Relaxed structures: UAuSb2

One point defect at a time was put into UAuSb2: U vacancy; Sb-on-U antisite. The perfect cell has 32 atoms. In each cell the atoms and the lattice relaxed.

A neutral U vacancy in UAuSb2 (P4/nmm), 32-atom cell, spin-polarized, relaxed in PBEsol:
{"group": "I4mm", "cell": {"a": 6.126, "c": 38.408}, "sites": [["Au", "8c", 0.2493, 0.2493, 0.1256], ["Au", "8c", 0.2497, 0.2497, 0.8731], ["Sb", "2a", 0, 0, 0.1766], ["Sb", "2a", 0, 0, 0.4241], ["Sb", "2a", 0, 0, 0.6757], ["Sb", "2a", 0, 0, 0.9226], ["Sb", "4b", 0, 0.5, 0.0756], ["Sb", "4b", 0, 0.5, 0.3263], ["Sb", "8c", 0.2486, 0.2486, 0.251], ["Sb", "8c", 0.2499, 0.2499, 0.4995], ["U", "2a", 0, 0, 0.0619], ["U", "2a", 0, 0, 0.3119], ["U", "2a", 0, 0, 0.562], ["U", "4b", 0, 0.5, 0.189], ["U", "4b", 0, 0.5, 0.4372]]}
